Computed properties of Re3S5Te (Cm)

Re3S5Te was modelled from W3S5Te (Cm; itself made from WS2 by substitution) by replacing W by Re.

Structure relaxed by rVV10 in our DFT code. Relaxed separately: the hybrid HSE06+D3(BJ) (our DFT code) and r2SCAN+D3(BJ) (our DFT code).

Computing times, on virtual CPUs of a shared AMD EPYC server
Method | k-points | One run
rVV10 (our DFT code) | 7×7×5 | 77 s on 1 CPU
r2SCAN+D3(BJ) (our DFT code) | 7×7×5 | 66 s on 1 CPU
mBEEF (VASP) | 7×7×5 | not given
HSE06+D3(BJ) (our DFT code) | 7×7×5 | 74 s on 6 CPUs
One run is the wall time to compute the 9-atom cell from scratch, at fixed geometry with those k-points, plus any analysis of its bands, orbitals and charges, which differs between methods.

The formation energy's elemental references include the S8 molecule. HSE06+D3(BJ) (our DFT code): In tests on layered crystals, this functional made a layer's own lattice about 1% too small, and put the layers about 3% too close. HSE06+D3(BJ) tends to make a metal's bands too wide and its moments too large, so a GGA is often nearer to measurement. The density of states is a broadened average over interpolated bands, and can be 20% or more from the value at the Fermi level itself. The geometry comes from the rVV10 functional, which tends to make lattice constants too large, by up to about 3%.

data_Re3S5Te
_symmetry_space_group_name_H-M 'Cm'
_symmetry_Int_Tables_number 8
_cell_length_a 5.633
_cell_length_b 9.711
_cell_length_c 6.619
_cell_angle_alpha 90
_cell_angle_beta 104.88
_cell_angle_gamma 90
loop_
_atom_site_label
_atom_site_fract_x
_atom_site_fract_y
_atom_site_fract_z
S1 0.7281 0 0.2032
S2 0.0891 0.1659 0.7467
S3 0.2482 0.1674 0.268
Te1 0.5846 0 0.7229
Re1 0.0462 0 0.0098
Re2 0.4802 0.1889 0.0082

Formation energy (eV/atom): rVV10 gives −0.297, HSE06+D3(BJ) gives −0.388, r2SCAN+D3(BJ) gives −0.369
Volume per atom (Å³): rVV10 gives 19.44, HSE06+D3(BJ) gives 17.44, r2SCAN+D3(BJ) gives 18.85
Density of states at E_F (states/eV per atom): rVV10 gives 0.64, HSE06+D3(BJ) gives 0.36, r2SCAN+D3(BJ) gives 0.47
Highest phonon at Γ (cm⁻¹): rVV10 gives 375, r2SCAN+D3(BJ) gives 401

It has no band gap in rVV10, and the states at the Fermi level are mainly Re d. It has none in HSE06+D3(BJ) either. In VASP, rVV10 gives a density of states at E_F of 0.56 states/eV per atom.

At 0 K, rVV10 finds it unstable, with imaginary vibration at the zone centre (down to 67i cm⁻¹).